Relaxed structures: Sr3NiIrO6

In Sr3NiIrO6, one Ni atom in 4 was replaced by Al or In. All runs used one cell of 44 atoms, in which the atoms and the lattice relaxed.

Sr3NiIrO6 (R-3c), spin-polarized, relaxed in HSEsol:
{"group": "R-3c", "cell": {"a": 9.497, "c": 10.964}, "sites": [["Ir", "6b", 0, 0, 0], ["Ni", "6a", 0, 0, 0.25], ["O", "36f", 0.0248, 0.1736, 0.3853], ["Sr", "18e", 0, 0.3651, 0.25]]}

Al substituting for Ni in Sr3NiIrO6 (R-3c), 1 in 4, spin-polarized, relaxed in r2SCAN:
{"group": "R32", "cell": {"a": 9.571, "c": 22.195}, "sites": [["Al", "3a", 0, 0, 0], ["Ir", "6c", 0, 0, 0.1232], ["Ir", "6c", 0, 0, 0.3752], ["Ni", "3b", 0, 0, 0.5], ["Ni", "6c", 0, 0, 0.2498], ["O", "18f", 0.0209, 0.8569, 0.9398], ["O", "18f", 0.0236, 0.1724, 0.1828], ["O", "18f", 0.0237, 0.849, 0.4326], ["O", "18f", 0.0248, 0.1745, 0.6817], ["Sr", "9d", 0, 0.631, 0], ["Sr", "9e", 0, 0.6329, 0.5], ["Sr", "18f", 0.0002, 0.365, 0.7504]]}

Al substituting for Ni in Sr3NiIrO6 (R-3c), 1 in 4, spin-polarized, relaxed in PBEsol (doubtful):
{"group": "R32", "cell": {"a": 9.446, "c": 22.344}, "sites": [["Al", "3a", 0, 0, 0], ["Ir", "6c", 0, 0, 0.1228], ["Ir", "6c", 0, 0, 0.3748], ["Ni", "3b", 0, 0, 0.5], ["Ni", "6c", 0, 0, 0.2491], ["O", "18f", 0.0184, 0.8542, 0.9396], ["O", "18f", 0.0194, 0.8487, 0.4328], ["O", "18f", 0.0199, 0.1695, 0.1822], ["O", "18f", 0.0206, 0.1706, 0.6829], ["Sr", "9d", 0, 0.632, 0], ["Sr", "9e", 0, 0.6356, 0.5], ["Sr", "18f", 0.0005, 0.3631, 0.2495]]}

Al substituting for Ni in Sr3NiIrO6 (R-3c), 1 in 4, spin-polarized, relaxed in r2SCAN+rVV10:
{"group": "R32", "cell": {"a": 9.539, "c": 22.07}, "sites": [["Al", "3a", 0, 0, 0], ["Ir", "6c", 0, 0, 0.1235], ["Ir", "6c", 0, 0, 0.3752], ["Ni", "3b", 0, 0, 0.5], ["Ni", "6c", 0, 0, 0.2499], ["O", "18f", 0.0212, 0.8566, 0.9396], ["O", "18f", 0.024, 0.8487, 0.4327], ["O", "18f", 0.0242, 0.1736, 0.1829], ["O", "18f", 0.0254, 0.1754, 0.682], ["Sr", "9d", 0, 0.6302, 0], ["Sr", "9e", 0, 0.6317, 0.5], ["Sr", "18f", 0.0001, 0.366, 0.7504]]}

Al substituting for Ni in Sr3NiIrO6 (R-3c), 1 in 4, spin-polarized, relaxed in HSEsol:
{"group": "R32", "cell": {"a": 9.472, "c": 21.942}, "sites": [["Al", "3a", 0, 0, 0], ["Ir", "6c", 0, 0, 0.123], ["Ir", "6c", 0, 0, 0.375], ["Ni", "3b", 0, 0, 0.5], ["Ni", "6c", 0, 0, 0.2491], ["O", "18f", 0.021, 0.8567, 0.9394], ["O", "18f", 0.0234, 0.8494, 0.4325], ["O", "18f", 0.0237, 0.1727, 0.1824], ["O", "18f", 0.0247, 0.1739, 0.6822], ["Sr", "9d", 0, 0.6312, 0], ["Sr", "9e", 0, 0.6333, 0.5], ["Sr", "18f", 0.0003, 0.3648, 0.2496]]}

In substituting for Ni in Sr3NiIrO6 (R-3c), 1 in 4, spin-polarized, relaxed in PBEsol (doubtful):
{"group": "R32", "cell": {"a": 9.462, "c": 22.661}, "sites": [["In", "3a", 0, 0, 0], ["Ir", "6c", 0, 0, 0.1272], ["Ir", "6c", 0, 0, 0.3756], ["Ni", "3b", 0, 0, 0.5], ["Ni", "6c", 0, 0, 0.2516], ["O", "18f", 0.0168, 0.8433, 0.931], ["O", "18f", 0.019, 0.1691, 0.1842], ["O", "18f", 0.0211, 0.851, 0.433], ["O", "18f", 0.0213, 0.1715, 0.6817], ["Sr", "9d", 0, 0.6313, 0], ["Sr", "9e", 0, 0.6377, 0.5], ["Sr", "18f", 0.0022, 0.3626, 0.2487]]}

In substituting for Ni in Sr3NiIrO6 (R-3c), 1 in 4, spin-polarized, relaxed in r2SCAN+rVV10:
{"group": "R32", "cell": {"a": 9.551, "c": 22.432}, "sites": [["In", "3a", 0, 0, 0], ["Ir", "6c", 0, 0, 0.1275], ["Ir", "6c", 0, 0, 0.376], ["Ni", "3b", 0, 0, 0.5], ["Ni", "6c", 0, 0, 0.2526], ["O", "18f", 0.0193, 0.845, 0.9316], ["O", "18f", 0.0228, 0.1719, 0.185], ["O", "18f", 0.0253, 0.8511, 0.4329], ["O", "18f", 0.0259, 0.1761, 0.6806], ["Sr", "9d", 0, 0.6292, 0], ["Sr", "9e", 0, 0.6345, 0.5], ["Sr", "18f", 0.0012, 0.3651, 0.2486]]}
